Relaxed structures: Ir2Ni5Ga

Films of Ir2Ni5Ga with (110) faces were cut to different thicknesses. Each has the bulk's composition, and bare surfaces. Indices refer to the conventional cell of the ordered crystal (Fmmm). The in-plane lattice was held at the bulk's, and all atoms relaxed.

The (110) surface of Ir2Ni5Ga (Fmmm), 4.2 Å film, spin-polarized, relaxed in PBEsol:
16
Lattice="10.2342 0 0 0 4.3971 0 0 0 15.0867" pbc="T T F"
Ga 0 2.88 6.358
Ni 1.287 0.669 6.49
Ni 3.842 0.677 6.525
Ni 6.392 0.677 6.525
Ni 8.947 0.669 6.49
Ir 2.611 2.883 6.552
Ni 5.117 2.897 6.561
Ir 7.623 2.883 6.552
Ni 0 1.375 8.526
Ir 2.506 1.388 8.535
Ir 7.728 1.388 8.535
Ni 1.275 3.595 8.562
Ni 3.83 3.603 8.597
Ni 6.404 3.603 8.597
Ni 8.959 3.595 8.562
Ga 5.117 1.392 8.729

The (110) surface of Ir2Ni5Ga (Fmmm), 4.2 Å film, spin-polarized, relaxed in r2SCAN (doubtful):
16
Lattice="10.2757 0 0 0 4.4038 0 0 0 15.0867" pbc="T T F"
Ga 0 2.902 6.322
Ni 1.292 0.695 6.531
Ni 3.866 0.704 6.508
Ni 6.41 0.704 6.508
Ni 8.984 0.695 6.531
Ir 2.596 2.919 6.523
Ni 5.138 2.913 6.53
Ir 7.68 2.919 6.523
Ni 0 1.366 8.557
Ir 2.542 1.36 8.564
Ir 7.734 1.36 8.564
Ni 1.272 3.574 8.579
Ni 3.846 3.583 8.556
Ni 6.43 3.583 8.556
Ni 9.004 3.574 8.579
Ga 5.138 1.376 8.765

The (110) surface of Ir2Ni5Ga (Fmmm), 6.3 Å film, spin-polarized, relaxed in PBEsol:
24
Lattice="10.2342 0 0 0 4.3971 0 0 0 17.1734" pbc="T T F"
Ga 0 2.844 6.366
Ni 1.299 0.649 6.537
Ni 8.935 0.649 6.537
Ni 3.819 0.659 6.538
Ni 6.416 0.659 6.538
Ir 2.605 2.852 6.529
Ni 5.117 2.885 6.529
Ir 7.629 2.852 6.529
Ni 0 1.382 8.587
Ir 2.5 1.382 8.587
Ga 5.117 1.382 8.587
Ir 7.734 1.382 8.587
Ni 1.234 3.581 8.587
Ni 3.862 3.581 8.587
Ni 6.372 3.581 8.587
Ni 9 3.581 8.587
Ni 1.299 2.116 10.636
Ni 3.819 2.106 10.635
Ni 6.416 2.106 10.635
Ni 8.935 2.116 10.636
Ir 2.605 4.309 10.644
Ni 5.117 4.276 10.644
Ir 7.629 4.309 10.644
Ga 0 4.318 10.807

The (110) surface of Ir2Ni5Ga (Fmmm), 6.3 Å film, spin-polarized, relaxed in r2SCAN (doubtful):
24
Lattice="10.2757 0 0 0 4.4038 0 0 0 17.1734" pbc="T T F"
Ga 0 2.824 6.321
Ni 1.286 0.623 6.534
Ni 3.852 0.64 6.541
Ni 6.424 0.64 6.541
Ni 8.99 0.623 6.534
Ir 2.603 2.847 6.499
Ir 7.673 2.847 6.499
Ni 5.138 2.869 6.545
Ni 0 1.384 8.587
Ir 2.495 1.384 8.587
Ga 5.138 1.384 8.587
Ir 7.781 1.384 8.587
Ni 1.223 3.586 8.587
Ni 3.873 3.586 8.587
Ni 6.402 3.586 8.587
Ni 9.053 3.586 8.587
Ni 1.286 2.146 10.639
Ni 3.852 2.129 10.632
Ni 6.424 2.129 10.632
Ni 8.99 2.146 10.639
Ni 5.138 4.303 10.628
Ir 2.603 4.325 10.674
Ir 7.673 4.325 10.674
Ga 0 4.349 10.852

The (110) surface of Ir2Ni5Ga (Fmmm), 8.3 Å film, relaxed in PBEsol:
32
Lattice="10.2342 0 0 0 4.3971 0 0 0 19.26" pbc="T T F"
Ga 0 2.868 6.378
Ni 1.302 0.669 6.527
Ni 3.812 0.672 6.531
Ni 6.422 0.672 6.531
Ni 8.933 0.669 6.527
Ir 2.617 2.875 6.533
Ni 5.117 2.91 6.54
Ir 7.617 2.875 6.533
Ni 0 1.384 8.584
Ir 2.49 1.375 8.589
Ga 5.117 1.371 8.567
Ir 7.744 1.375 8.589
Ni 1.262 3.58 8.597
Ni 3.855 3.571 8.615
Ni 6.379 3.571 8.615
Ni 8.972 3.58 8.597
Ni 1.262 2.084 10.645
Ni 8.973 2.084 10.645
Ni 3.855 2.074 10.663
Ni 6.379 2.074 10.663
Ga 0 4.283 10.693
Ir 2.627 4.279 10.671
Ni 5.117 4.27 10.676
Ir 7.607 4.279 10.671
Ni 1.305 0.586 12.73
Ni 3.815 0.588 12.733
Ni 6.419 0.588 12.733
Ni 8.929 0.586 12.73
Ni 0 2.744 12.72
Ir 2.5 2.779 12.727
Ir 7.734 2.779 12.727
Ga 5.117 2.786 12.882

The (110) surface of Ir2Ni5Ga (Fmmm), 8.3 Å film, relaxed in r2SCAN:
32
Lattice="10.2757 0 0 0 4.4038 0 0 0 19.26" pbc="T T F"
Ga 0 2.887 6.38
Ni 1.304 0.686 6.52
Ni 3.824 0.689 6.522
Ni 6.452 0.689 6.522
Ni 8.971 0.686 6.52
Ir 2.626 2.895 6.523
Ni 5.138 2.929 6.534
Ir 7.649 2.895 6.523
Ni 0 1.394 8.587
Ir 2.501 1.381 8.584
Ga 5.138 1.378 8.56
Ir 7.774 1.381 8.584
Ni 1.264 3.594 8.598
Ni 3.873 3.581 8.613
Ni 6.403 3.581 8.613
Ni 9.012 3.594 8.598
Ni 1.265 2.082 10.647
Ni 9.011 2.082 10.647
Ni 3.874 2.069 10.662
Ni 6.402 2.069 10.662
Ga 0 4.285 10.7
Ir 2.637 4.282 10.676
Ni 5.138 4.269 10.673
Ir 7.639 4.282 10.676
Ni 1.314 0.57 12.738
Ni 3.834 0.573 12.741
Ni 6.442 0.573 12.741
Ni 8.962 0.57 12.738
Ni 0 2.734 12.726
Ir 2.512 2.768 12.737
Ir 7.764 2.768 12.737
Ga 5.138 2.775 12.88

The (110) surface of Ir2Ni5Ga (Fmmm), 10.4 Å film, relaxed in PBEsol:
40
Lattice="10.2342 0 0 0 4.3971 0 0 0 21.3467" pbc="T T F"
Ga 0 2.854 6.378
Ni 1.3 0.654 6.522
Ni 3.815 0.66 6.532
Ni 6.42 0.66 6.532
Ni 8.934 0.654 6.522
Ir 2.613 2.861 6.54
Ni 5.117 2.903 6.529
Ir 7.621 2.861 6.54
Ni 0 1.384 8.591
Ir 2.486 1.387 8.586
Ga 5.117 1.378 8.561
Ir 7.749 1.387 8.586
Ni 1.255 3.584 8.602
Ni 3.854 3.578 8.615
Ni 6.381 3.578 8.615
Ni 8.979 3.584 8.602
Ni 1.267 2.073 10.673
Ni 3.843 2.073 10.673
Ni 6.391 2.073 10.673
Ni 8.968 2.073 10.673
Ga 0 4.272 10.673
Ir 2.641 4.272 10.673
Ni 5.117 4.272 10.673
Ir 7.593 4.272 10.673
Ni 1.255 0.563 12.745
Ni 3.854 0.569 12.732
Ni 6.381 0.569 12.732
Ni 8.979 0.563 12.745
Ni 0 2.763 12.755
Ir 2.486 2.76 12.761
Ga 5.117 2.769 12.786
Ir 7.749 2.76 12.761
Ni 5.117 1.244 14.818
Ir 2.613 1.285 14.806
Ir 7.621 1.285 14.806
Ni 1.3 3.493 14.825
Ni 3.815 3.487 14.814
Ni 6.42 3.487 14.814
Ni 8.934 3.493 14.825
Ga 0 1.293 14.968

The (110) surface of Ir2Ni5Ga (Fmmm), 10.4 Å film, relaxed in r2SCAN:
40
Lattice="10.2757 0 0 0 4.4038 0 0 0 21.3467" pbc="T T F"
Ga 0 2.873 6.376
Ni 1.304 0.672 6.511
Ni 3.829 0.677 6.524
Ni 6.447 0.677 6.524
Ni 8.971 0.672 6.511
Ir 2.623 2.881 6.525
Ni 5.138 2.922 6.522
Ir 7.653 2.881 6.525
Ni 0 1.395 8.591
Ir 2.493 1.399 8.577
Ga 5.138 1.388 8.555
Ir 7.783 1.399 8.577
Ni 1.256 3.6 8.598
Ni 3.872 3.593 8.609
Ni 6.404 3.593 8.609
Ni 9.02 3.6 8.598
Ni 1.269 2.077 10.673
Ni 3.862 2.077 10.673
Ni 6.414 2.077 10.673
Ni 9.007 2.077 10.673
Ga 0 4.279 10.673
Ir 2.656 4.279 10.673
Ni 5.138 4.279 10.673
Ir 7.619 4.279 10.673
Ni 1.256 0.554 12.748
Ni 3.872 0.56 12.738
Ni 6.404 0.56 12.738
Ni 9.02 0.554 12.748
Ni 0 2.758 12.755
Ir 2.493 2.755 12.77
Ga 5.138 2.765 12.792
Ir 7.783 2.755 12.77
Ni 5.138 1.232 14.825
Ir 2.623 1.272 14.821
Ir 7.653 1.272 14.821
Ni 1.304 3.482 14.836
Ni 3.829 3.476 14.823
Ni 6.447 3.476 14.823
Ni 8.971 3.482 14.836
Ga 0 1.28 14.971
